Relaxed structures: TiMo3Te8

In TiMo3Te8, one Te atom in 16 (site 1 of 4) was replaced by Cl or I. All runs used one cell of 24 atoms, in which the atoms and the lattice relaxed.

TiMo3Te8 (Cm), relaxed in r2SCAN+rVV10:
{"group": "Cm", "cell": {"a": 7.186, "b": 27.931, "c": 3.578, "beta": 119.86}, "sites": [["Mo", "2a", 0.3409, 0, 0.3411], ["Mo", "4b", 0.1663, 0.2501, 0.6664], ["Te", "4b", 0.167, 0.4341, 0.6666], ["Te", "4b", 0.1701, 0.0628, 0.6702], ["Te", "4b", 0.3331, 0.1864, 0.3332], ["Te", "4b", 0.3336, 0.3136, 0.3337], ["Ti", "2a", 0.3189, 0.5, 0.3183]]}

TiMo3Te8 (Cm), relaxed in rVV10:
{"group": "Cm", "cell": {"a": 7.303, "b": 27.96, "c": 3.635, "beta": 119.86}, "sites": [["Mo", "2a", 0.1617, 0.5, 0.6615], ["Mo", "4b", 0.3341, 0.2499, 0.3341], ["Te", "4b", 0.1668, 0.1855, 0.6668], ["Te", "4b", 0.1671, 0.3146, 0.6672], ["Te", "4b", 0.3304, 0.4361, 0.3302], ["Te", "4b", 0.3323, 0.0663, 0.3324], ["Ti", "2a", 0.177, 0, 0.6771]]}

Cl substituting for Te (site 1 of 4) in TiMo3Te8 (Cm), 1 in 16, relaxed in r2SCAN+rVV10:
24
Lattice="-7.0987 0.0003 0.0001 -3.5495 0.0027 6.201 1.7741 14.0444 3.1059" pbc="T T T"
Te -5.318 1.789 1.046
Te -1.782 1.789 1.047
Mo -7.098 0.028 2.098
Mo -3.551 0.022 2.146
Te -3.548 5.236 2.08
Te 0.001 5.236 2.072
Te -3.547 8.808 2.069
Te 0 8.803 2.073
Cl -3.551 1.538 4.144
Te -7.101 1.869 4.129
Mo -7.098 7.019 4.138
Mo -3.549 7.031 4.136
Te -3.535 12.323 4.144
Te -0.018 12.325 4.143
Ti -8.889 0.037 5.072
Ti -5.313 0.038 5.072
Te -5.317 5.238 5.171
Te -1.78 5.238 5.172
Te -5.326 8.812 5.173
Te -1.771 8.81 5.174
Mo -8.871 7.023 7.236
Mo -5.324 7.022 7.235
Te -5.326 12.25 7.252
Te -1.778 12.194 7.252

Cl substituting for Te (site 1 of 4) in TiMo3Te8 (Cm), 1 in 16, relaxed in rVV10:
24
Lattice="-7.2055 0.0001 0 -3.6027 0.0018 6.2949 1.8012 14.0654 3.1512" pbc="T T T"
Te -5.4 1.822 1.06
Te -1.806 1.822 1.06
Mo -7.206 0.029 2.124
Te -3.603 5.212 2.11
Te -0.001 5.214 2.101
Te -3.602 8.846 2.1
Te -0.002 8.84 2.103
Mo -3.603 0.022 2.17
Cl -3.602 1.557 4.21
Te -7.205 1.892 4.196
Mo -7.205 7.026 4.199
Mo -3.604 7.038 4.197
Te -3.587 12.316 4.199
Te -0.015 12.317 4.199
Ti -9.021 0.043 5.16
Ti -5.388 0.043 5.159
Te -5.398 5.214 5.248
Te -1.809 5.214 5.248
Te -5.407 8.852 5.25
Te -1.799 8.848 5.25
Mo -9.006 7.03 7.343
Mo -5.406 7.029 7.342
Te -1.801 12.195 7.361
Te -5.404 12.254 7.364

I substituting for Te (site 1 of 4) in TiMo3Te8 (Cm), 1 in 16, relaxed in r2SCAN+rVV10:
24
Lattice="-7.152 0.0005 -0.0003 -3.5757 -0.0021 6.2455 1.7872 14.071 3.1176" pbc="T T T"
Te -5.376 1.751 1.054
Te -1.778 1.751 1.054
Te -3.575 5.276 2.076
Te 0 5.271 2.078
Te -3.577 8.827 2.075
Te 0.001 8.828 2.078
I -3.576 1.822 4.149
Te -7.152 1.806 4.159
Mo -7.152 7.051 4.154
Mo -3.575 7.053 4.155
Te -3.573 12.278 4.182
Te -0.006 12.278 4.181
Te -5.364 5.276 5.2
Te -1.788 5.275 5.199
Te -5.364 8.826 5.201
Te -1.787 8.826 5.203
Mo -5.367 14.043 5.219
Mo -1.789 14.054 5.187
Mo -8.941 7.048 7.279
Mo -5.362 7.05 7.279
Te -5.365 12.224 7.293
Te -1.789 12.278 7.292
Ti -7.11 14.042 8.298
Ti -3.62 14.042 8.298

I substituting for Te (site 1 of 4) in TiMo3Te8 (Cm), 1 in 16, relaxed in rVV10:
24
Lattice="-7.2616 -0.0001 0.0006 -3.6313 -0.0031 6.3391 1.8153 14.0965 3.1625" pbc="T T T"
Te -5.461 1.796 1.068
Te -1.799 1.799 1.066
Te -3.63 5.255 2.104
Te -0.001 5.25 2.107
Te -3.632 8.869 2.104
Te 0.002 8.869 2.106
Te -7.262 1.833 4.225
I -3.631 1.82 4.212
Mo -7.263 7.06 4.215
Mo -3.63 7.063 4.214
Te -3.633 12.263 4.241
Te 0.002 12.26 4.239
Mo -1.812 14.078 5.222
Te -5.446 5.255 5.276
Te -1.816 5.253 5.275
Te -5.447 8.865 5.277
Te -1.816 8.867 5.279
Mo -5.448 14.07 5.289
Mo -9.079 7.057 7.386
Mo -5.445 7.06 7.387
Te -5.448 12.224 7.401
Te -1.816 12.311 7.399
Ti -7.191 14.069 8.459
Ti -3.703 14.069 8.459
